Relaxed structures from a DFT study of Ge on Zn's site in ZnO (P63mc)

They can include metastable forms and reference structures, such as a clean host or a free molecule. Learned potentials proposed many of the starting structures, and made any amorphous part.

A periodic cell (GeO36Zn35, charge +2), relaxed in r2SCAN:
72
Lattice="9.7064 0 0 4.8532 8.406 0 0 0 10.4233" pbc="T T T"
Zn 3.296 1.903 0.013
Zn 6.43 1.907 0.009
Ge 9.71 1.868 0.005
Zn 8.05 4.706 0.009
Zn 11.385 4.701 0.014
Zn 6.486 7.415 0.008
Zn 12.957 7.413 0.01
Zn 9.722 7.48 0.028
O 9.712 1.868 1.79
O 3.228 1.868 1.964
O 6.479 1.868 1.96
O 4.854 4.669 1.964
O 8.09 4.662 1.962
O 11.324 4.661 1.965
O 6.468 7.473 1.96
O 9.708 7.471 1.991
O 12.949 7.475 1.962
Zn 1.673 0.895 2.631
Zn 4.853 0.932 2.622
Zn 8.033 0.899 2.628
Zn 3.245 3.738 2.625
Zn 6.461 3.736 2.622
Zn 9.704 3.797 2.63
Zn 4.853 6.526 2.622
Zn 8.089 6.535 2.624
Zn 11.324 6.535 2.623
O 1.614 0.944 4.575
O 4.861 0.943 4.587
O 8.108 0.945 4.572
O 3.242 3.738 4.589
O 6.484 3.736 4.586
O 9.715 3.727 4.575
O 4.861 6.547 4.587
O 8.094 6.54 4.589
O 11.337 6.54 4.588
Zn 3.249 1.876 5.213
Zn 6.476 1.875 5.214
Zn 9.715 1.872 5.223
Zn 4.866 4.676 5.205
Zn 8.093 4.676 5.213
Zn 11.34 4.677 5.213
Zn 6.479 7.47 5.214
Zn 9.718 7.478 5.205
Zn 12.951 7.472 5.214
O 3.232 1.863 7.204
O 6.476 1.864 7.204
O 9.707 1.86 7.219
O 4.855 4.669 7.183
O 8.096 4.666 7.204
O 11.32 4.664 7.204
O 6.476 7.474 7.204
O 9.71 7.471 7.182
O 12.942 7.474 7.204
Zn 1.63 0.923 7.744
Zn 8.075 0.923 7.745
Zn 9.706 3.739 7.737
Zn 4.853 0.923 7.795
Zn 3.245 3.739 7.794
Zn 6.463 3.738 7.795
Zn 4.855 6.527 7.793
Zn 8.101 6.54 7.793
Zn 11.316 6.538 7.796
O 4.862 0.931 9.786
O 8.249 1.024 9.847
O 9.714 3.558 9.849
O 3.237 3.735 9.78
O 6.489 3.739 9.779
O 8.11 6.547 9.785
O 11.328 6.544 9.788
O 4.867 6.55 9.777
O 1.469 1.026 9.85
Zn 4.864 4.676 10.416

A periodic cell (GeO70Zn69, charge +2), relaxed in r2SCAN:
140
Lattice="9.7064 5.604 -5.2116 3.2355 11.208 5.2116 11.3242 -2.802 5.2116" pbc="T T T"
O 9.707 7.472 -3.432
O 8.103 4.679 -3.26
O 11.311 4.677 -3.26
Zn 6.473 3.728 -2.621
Zn 9.707 3.716 -2.601
Zn 8.036 6.507 -2.596
Zn 11.373 6.503 -2.591
O 8.105 6.547 -0.658
O 11.314 6.55 -0.654
O 9.713 9.324 -0.653
O 1.471 1.016 -0.595
O 6.475 3.74 -0.65
O 9.71 3.744 -0.634
O 12.94 3.739 -0.64
O 16.197 3.731 -0.649
O 14.554 6.536 -0.649
O 12.945 9.34 -0.638
O 11.323 12.134 -0.649
Zn 3.292 1.903 0.002
Zn 6.469 1.872 -0.02
Zn 9.699 1.877 -0.015
Zn 12.945 1.875 -0.012
Zn 4.869 4.677 -0.016
Zn 8.091 4.671 -0.005
Zn 11.328 4.675 -0.002
Zn 14.559 4.67 -0.023
Zn 17.737 4.704 0.001
Zn 6.473 7.471 -0.005
Zn 9.709 7.473 0.02
Zn 12.948 7.478 0.001
Zn 16.162 7.478 -0.02
Zn 8.096 10.273 -0.002
Zn 11.335 10.273 0.001
Zn 14.567 10.277 -0.012
Zn 12.942 13.057 -0.02
O 4.839 -0.932 1.966
O 3.213 1.872 1.951
O 6.454 1.87 1.955
O 9.704 1.867 1.982
O 12.945 1.869 1.984
O 16.191 1.874 1.955
O 1.612 4.647 1.95
O 4.846 4.665 1.954
O 8.087 4.671 1.963
O 11.328 4.678 1.968
O 14.568 4.673 1.956
O 17.811 4.676 1.953
O 6.472 7.468 1.963
O 9.705 7.47 1.981
O 12.941 7.472 1.972
O 16.179 7.469 1.959
O 19.414 7.454 1.953
O 8.098 10.271 1.967
O 11.325 10.272 1.971
O 14.559 10.272 1.97
O 17.792 10.265 1.961
O 9.715 13.08 1.954
O 12.942 13.077 1.959
O 16.168 13.077 1.961
Zn 11.325 0.946 2.504
Zn 4.848 0.932 2.591
Zn 8.066 0.944 2.573
Zn 14.581 0.943 2.575
Zn 3.247 3.741 2.611
Zn 6.469 3.74 2.587
Zn 16.172 3.738 2.592
Zn 9.707 3.75 2.58
Zn 12.949 3.754 2.582
Zn 4.855 6.532 2.587
Zn 8.085 6.535 2.602
Zn 11.328 6.544 2.607
Zn 14.559 6.541 2.595
Zn 17.779 6.547 2.611
Zn 21.027 6.596 2.621
Zn 6.485 9.331 2.579
Zn 9.715 9.338 2.608
Zn 12.943 9.339 2.602
Zn 16.173 9.338 2.597
Zn 19.401 9.342 2.597
Zn 8.11 12.137 2.58
Zn 11.328 12.137 2.595
Zn 14.557 12.136 2.598
Zn 17.78 12.132 2.59
Zn 16.175 14.93 2.598
O 9.85 -1.788 4.616
O 11.324 0.764 4.617
O 8.094 0.929 4.557
O 14.556 0.929 4.556
O 6.475 3.734 4.563
O 9.721 3.72 4.561
O 12.93 3.716 4.564
O 16.183 3.735 4.563
O 4.856 6.541 4.563
O 8.089 6.537 4.575
O 11.327 6.536 4.585
O 14.56 6.53 4.577
O 17.804 6.535 4.578
O 3.235 9.345 4.556
O 9.708 9.342 4.586
O 12.943 9.34 4.589
O 16.183 9.333 4.586
O 19.417 9.334 4.572
O 6.466 9.359 4.56
O 8.067 12.139 4.562
O 11.319 12.146 4.577
O 14.557 12.146 4.588
O 17.789 12.137 4.575
O 21.037 12.158 4.562
Ge 11.322 -0.937 5.192
Zn 9.647 1.902 5.212
Zn 13.002 1.896 5.212
Zn 8.088 4.671 5.194
Zn 11.324 4.675 5.203
Zn 14.563 4.665 5.192
Zn 6.472 7.469 5.194
Zn 9.704 7.47 5.204
Zn 12.946 7.468 5.199
Zn 16.181 7.46 5.196
Zn 4.854 10.202 5.211
Zn 8.094 10.27 5.203
Zn 11.325 10.28 5.199
Zn 14.565 10.274 5.178
Zn 17.804 10.27 5.199
Zn 21.034 10.269 5.187
Zn 22.649 13.005 5.212
Zn 19.402 13.068 5.189
O 11.319 4.654 7.177
O 14.553 4.653 7.167
O 9.695 7.466 7.183
O 12.938 7.467 7.196
O 16.176 7.468 7.193
O 11.32 10.273 7.197
O 14.561 10.273 7.196
O 17.799 10.273 7.195
Zn 12.929 9.331 7.716
Zn 16.19 9.332 7.717
Zn 12.939 3.73 7.802
Zn 11.307 6.522 7.79
Zn 14.557 6.512 7.784
Zn 9.687 9.332 7.791

A periodic cell (GeO36Zn35, charge +2), relaxed in HSE06:
72
Lattice="9.7064 0 0 4.8532 8.406 0 0 0 10.4233" pbc="T T T"
Zn 3.296 1.909 0.015
Zn 6.427 1.908 0.015
Zn 8.041 4.7 0.013
Zn 11.39 4.699 0.015
Zn 6.475 7.411 0.013
Zn 12.955 7.41 0.015
Zn 9.716 7.475 0.017
O 9.706 1.866 1.768
O 3.232 1.869 1.965
O 6.481 1.869 1.965
O 4.856 4.669 1.961
O 8.095 4.662 1.964
O 11.324 4.662 1.965
O 6.47 7.476 1.964
O 9.71 7.471 1.98
O 12.951 7.476 1.965
Zn 1.675 0.901 2.627
Zn 4.856 0.93 2.62
Zn 8.032 0.899 2.633
Zn 3.247 3.74 2.621
Zn 6.464 3.741 2.621
Zn 9.709 3.797 2.629
Zn 4.857 6.524 2.622
Zn 8.094 6.537 2.619
Zn 11.325 6.537 2.619
O 1.615 0.941 4.571
O 4.861 0.942 4.587
O 8.102 0.94 4.576
O 3.238 3.736 4.587
O 6.482 3.737 4.588
O 9.713 3.727 4.574
O 4.862 6.545 4.588
O 8.092 6.538 4.586
O 11.336 6.538 4.586
Zn 3.248 1.875 5.21
Zn 6.472 1.876 5.212
Zn 9.713 1.869 5.204
Zn 4.86 4.673 5.2
Zn 8.09 4.676 5.21
Zn 11.338 4.676 5.21
Zn 6.479 7.468 5.211
Zn 9.714 7.475 5.199
Zn 12.951 7.466 5.212
O 3.229 1.86 7.205
O 6.484 1.861 7.208
O 9.709 1.867 7.199
O 4.856 4.668 7.181
O 8.102 4.664 7.206
O 11.317 4.664 7.205
O 6.476 7.481 7.207
O 9.711 7.472 7.18
O 12.945 7.482 7.208
Zn 1.621 0.932 7.745
Zn 8.092 0.932 7.75
Zn 9.71 3.736 7.744
Zn 4.856 0.923 7.797
Zn 3.246 3.739 7.796
Zn 6.465 3.74 7.797
Zn 4.857 6.527 7.796
Zn 8.102 6.541 7.795
Zn 11.318 6.541 7.797
O 4.861 0.933 9.792
O 3.236 3.735 9.782
O 6.486 3.735 9.783
O 4.861 6.547 9.784
O 8.099 6.541 9.791
O 11.33 6.542 9.792
O 1.465 1.027 9.862
O 8.261 1.031 9.867
O 9.712 3.552 9.864
Ge 9.72 1.872 10.416
Zn 4.861 4.672 10.413

A periodic cell (GeO36Zn35, charge +1, net moment 1 μB), relaxed in HSE06:
72
Lattice="9.7064 0 0 4.8532 8.406 0 0 0 10.4233" pbc="T T T"
Zn 3.291 1.902 0.015
Zn 6.428 1.901 0.014
Ge 9.713 1.869 0.003
Zn 8.044 4.699 0.013
Zn 11.383 4.698 0.014
Zn 6.475 7.416 0.013
Zn 12.951 7.415 0.013
Zn 9.714 7.474 0.019
O 9.712 1.869 1.789
O 3.235 1.87 1.968
O 6.482 1.871 1.967
O 4.858 4.67 1.965
O 8.095 4.664 1.966
O 11.328 4.664 1.967
O 6.472 7.476 1.966
O 9.712 7.472 1.985
O 12.952 7.476 1.966
Zn 1.675 0.902 2.626
Zn 4.858 0.931 2.617
Zn 8.038 0.901 2.628
Zn 3.249 3.741 2.62
Zn 6.466 3.741 2.62
Zn 9.711 3.797 2.627
Zn 4.858 6.527 2.619
Zn 8.095 6.538 2.617
Zn 11.327 6.538 2.616
O 1.615 0.94 4.572
O 4.859 0.94 4.586
O 8.103 0.94 4.573
O 3.239 3.735 4.588
O 6.48 3.736 4.588
O 9.712 3.727 4.573
O 4.86 6.543 4.587
O 8.092 6.537 4.586
O 11.334 6.537 4.585
Zn 3.247 1.873 5.211
Zn 6.473 1.874 5.212
Zn 9.713 1.87 5.209
Zn 4.86 4.672 5.205
Zn 8.09 4.675 5.212
Zn 11.336 4.675 5.211
Zn 6.478 7.468 5.212
Zn 9.714 7.474 5.202
Zn 12.95 7.468 5.212
O 3.233 1.863 7.203
O 6.482 1.864 7.204
O 9.71 1.868 7.201
O 4.858 4.67 7.184
O 8.1 4.667 7.204
O 11.322 4.667 7.203
O 6.476 7.479 7.203
O 9.711 7.472 7.182
O 12.946 7.479 7.203
Zn 1.625 0.931 7.747
Zn 8.089 0.931 7.749
Zn 9.71 3.74 7.747
Zn 4.857 0.924 7.797
Zn 3.246 3.74 7.798
Zn 6.467 3.74 7.798
Zn 4.857 6.528 7.798
Zn 8.101 6.542 7.797
Zn 11.32 6.542 7.797
O 4.858 0.93 9.789
O 3.235 3.734 9.783
O 6.484 3.734 9.783
O 4.86 6.546 9.783
O 8.099 6.542 9.789
O 11.325 6.541 9.789
O 1.469 1.023 9.852
O 8.247 1.023 9.854
O 9.711 3.559 9.852
Zn 4.86 4.672 10.416

A periodic cell (GeO36Zn35, charge +2), relaxed in DD-RSH-CAM:
72
Lattice="9.7064 0 0 4.8532 8.406 0 0 0 10.4233" pbc="T T T"
Zn 3.293 1.908 0.016
Zn 6.43 1.908 0.016
Ge 9.709 1.868 0.012
Zn 8.042 4.695 0.015
Zn 11.389 4.697 0.016
Zn 6.471 7.415 0.015
Zn 12.958 7.413 0.016
Zn 9.714 7.475 0.017
O 9.713 1.868 1.774
O 3.234 1.87 1.966
O 6.48 1.87 1.966
O 4.857 4.669 1.964
O 8.093 4.664 1.965
O 11.327 4.663 1.966
O 6.471 7.474 1.965
O 9.71 7.471 1.983
O 12.95 7.474 1.966
Zn 1.681 0.898 2.622
Zn 4.856 0.93 2.618
Zn 8.032 0.898 2.622
Zn 3.249 3.741 2.621
Zn 6.465 3.741 2.621
Zn 9.709 3.803 2.622
Zn 4.857 6.526 2.621
Zn 8.095 6.539 2.618
Zn 11.324 6.538 2.618
O 1.615 0.941 4.569
O 4.86 0.94 4.587
O 8.105 0.941 4.568
O 3.238 3.736 4.589
O 6.481 3.736 4.589
O 9.713 3.727 4.569
O 4.86 6.544 4.589
O 8.093 6.538 4.587
O 11.334 6.538 4.587
Zn 3.247 1.873 5.209
Zn 6.473 1.874 5.21
Zn 9.713 1.87 5.202
Zn 4.86 4.672 5.204
Zn 8.09 4.675 5.209
Zn 11.336 4.675 5.209
Zn 6.478 7.468 5.209
Zn 9.714 7.475 5.204
Zn 12.95 7.468 5.209
O 3.231 1.861 7.207
O 6.483 1.862 7.207
O 9.711 1.868 7.199
O 4.857 4.669 7.186
O 8.102 4.665 7.207
O 11.319 4.665 7.207
O 6.476 7.481 7.207
O 9.71 7.471 7.188
O 12.946 7.481 7.207
Zn 1.621 0.933 7.739
Zn 8.093 0.933 7.738
Zn 9.71 3.735 7.737
Zn 4.857 0.924 7.796
Zn 3.246 3.739 7.795
Zn 6.467 3.74 7.796
Zn 4.857 6.528 7.796
Zn 8.1 6.542 7.796
Zn 11.32 6.542 7.796
O 4.861 0.935 9.794
O 3.236 3.734 9.785
O 6.484 3.735 9.785
O 4.861 6.546 9.785
O 8.097 6.54 9.795
O 11.331 6.541 9.794
O 1.449 1.038 9.863
O 8.267 1.035 9.86
O 9.715 3.535 9.863
Zn 4.861 4.672 10.414

A periodic cell (GeO36Zn35, charge +1, net moment 1 μB), relaxed in DD-RSH-CAM:
72
Lattice="9.7064 0 0 4.8532 8.406 0 0 0 10.4233" pbc="T T T"
Zn 3.289 1.904 0.015
Zn 6.429 1.903 0.015
Ge 9.713 1.869 0.003
Zn 8.042 4.696 0.014
Zn 11.384 4.695 0.015
Zn 6.472 7.415 0.014
Zn 12.953 7.415 0.014
Zn 9.713 7.474 0.017
O 9.712 1.869 1.777
O 3.235 1.871 1.969
O 6.482 1.871 1.968
O 4.859 4.67 1.967
O 8.095 4.664 1.968
O 11.329 4.664 1.968
O 6.472 7.476 1.967
O 9.712 7.472 1.985
O 12.952 7.476 1.968
Zn 1.677 0.902 2.621
Zn 4.858 0.931 2.616
Zn 8.038 0.901 2.623
Zn 3.25 3.741 2.619
Zn 6.466 3.741 2.619
Zn 9.711 3.799 2.622
Zn 4.858 6.527 2.619
Zn 8.096 6.539 2.615
Zn 11.327 6.539 2.615
O 1.614 0.94 4.569
O 4.859 0.939 4.586
O 8.104 0.94 4.571
O 3.238 3.735 4.589
O 6.48 3.735 4.589
O 9.712 3.726 4.57
O 4.859 6.543 4.589
O 8.092 6.537 4.586
O 11.333 6.537 4.586
Zn 3.246 1.872 5.21
Zn 6.473 1.873 5.21
Zn 9.713 1.869 5.206
Zn 4.86 4.671 5.205
Zn 8.09 4.674 5.21
Zn 11.336 4.674 5.21
Zn 6.477 7.468 5.21
Zn 9.713 7.474 5.203
Zn 12.949 7.468 5.21
O 3.232 1.863 7.204
O 6.483 1.864 7.205
O 9.711 1.868 7.198
O 4.858 4.67 7.186
O 8.102 4.667 7.204
O 11.321 4.666 7.204
O 6.476 7.481 7.204
O 9.711 7.472 7.185
O 12.947 7.481 7.204
Zn 1.622 0.934 7.744
Zn 8.092 0.933 7.746
Zn 9.711 3.737 7.745
Zn 4.857 0.926 7.798
Zn 3.247 3.74 7.798
Zn 6.468 3.74 7.798
Zn 4.858 6.529 7.798
Zn 8.1 6.542 7.797
Zn 11.322 6.542 7.798
O 4.858 0.931 9.792
O 3.236 3.734 9.785
O 6.483 3.734 9.785
O 4.859 6.545 9.785
O 8.097 6.541 9.792
O 11.326 6.54 9.792
O 1.46 1.028 9.857
O 8.257 1.029 9.859
O 9.711 3.548 9.858
Zn 4.86 4.671 10.416
